Relaxed structures: HfNbCSn

One point defect at a time was put into HfNbCSn: C vacancy (next to 6 Hf); Hf vacancy. The perfect cell has 32 atoms. Its lattice was held, and the atoms relaxed.

A neutral C vacancy (next to 6 Hf) in HfNbCSn (P-3m1), 32-atom cell, relaxed in r2SCAN:
{"group": "P-3m1", "cell": {"a": 6.606, "c": 14.053}, "sites": [["C", "1b", 0, 0, 0.5], ["C", "3e", 0, 0.5, 0], ["C", "3f", 0, 0.5, 0.5], ["Hf", "2d", "1/3", "2/3", 0.913], ["Hf", "6i", 0.1706, 0.3412, 0.0891], ["Nb", "2d", "1/3", "2/3", 0.5782], ["Nb", "6i", 0.1663, 0.3327, 0.4199], ["Sn", "2d", "1/3", "2/3", 0.258], ["Sn", "6i", 0.1675, 0.335, 0.7424]]}

A neutral C vacancy (next to 6 Hf) in HfNbCSn (P-3m1), 32-atom cell, relaxed in PBEsol:
{"group": "P-3m1", "cell": {"a": 6.545, "c": 14.004}, "sites": [["C", "1b", 0, 0, 0.5], ["C", "3e", 0, 0.5, 0], ["C", "3f", 0, 0.5, 0.5], ["Hf", "2d", "1/3", "2/3", 0.9128], ["Hf", "6i", 0.1704, 0.3408, 0.089], ["Nb", "2d", "1/3", "2/3", 0.5787], ["Nb", "6i", 0.1663, 0.3327, 0.4197], ["Sn", "2d", "1/3", "2/3", 0.2579], ["Sn", "6i", 0.1673, 0.3346, 0.7425]]}

A neutral Hf vacancy in HfNbCSn (P-3m1), 32-atom cell, relaxed in r2SCAN:
{"group": "P3m1", "cell": {"a": 6.606, "c": 14.053}, "sites": [["C", "1b", "1/3", "2/3", 0.003], ["C", "1b", "1/3", "2/3", 0.5007], ["C", "3d", 0.3357, 0.1678, 0.5001], ["C", "3d", 0.3481, 0.1741, 0.9963], ["Hf", "1c", "2/3", "1/3", 0.9073], ["Hf", "3d", 0.1624, 0.3247, 0.9174], ["Hf", "3d", 0.5027, 0.0054, 0.0863], ["Nb", "1a", 0, 0, 0.4204], ["Nb", "1c", "2/3", "1/3", 0.5821], ["Nb", "3d", 0.0013, 0.5006, 0.4207], ["Nb", "3d", 0.1666, 0.3333, 0.5797], ["Sn", "1a", 0, 0, 0.7442], ["Sn", "1c", "2/3", "1/3", 0.2571], ["Sn", "3d", 0.0049, 0.5025, 0.7438], ["Sn", "3d", 0.1621, 0.3243, 0.2549]]}

A neutral Hf vacancy in HfNbCSn (P-3m1), 32-atom cell, relaxed in PBEsol:
{"group": "P3m1", "cell": {"a": 6.545, "c": 14.004}, "sites": [["C", "1b", "1/3", "2/3", 0.0026], ["C", "1b", "1/3", "2/3", 0.5005], ["C", "3d", 0.3351, 0.1676, 0.5002], ["C", "3d", 0.3465, 0.1733, 0.9968], ["Hf", "1c", "2/3", "1/3", 0.9077], ["Hf", "3d", 0.1627, 0.3255, 0.9171], ["Hf", "3d", 0.5024, 0.0048, 0.0864], ["Nb", "1a", 0, 0, 0.4201], ["Nb", "1c", "2/3", "1/3", 0.5821], ["Nb", "3d", 0.0009, 0.5005, 0.4203], ["Nb", "3d", 0.1667, 0.3334, 0.58], ["Sn", "1a", 0, 0, 0.7441], ["Sn", "1c", "2/3", "1/3", 0.257], ["Sn", "3d", 0.0042, 0.5021, 0.7439], ["Sn", "3d", 0.1624, 0.3247, 0.2546]]}
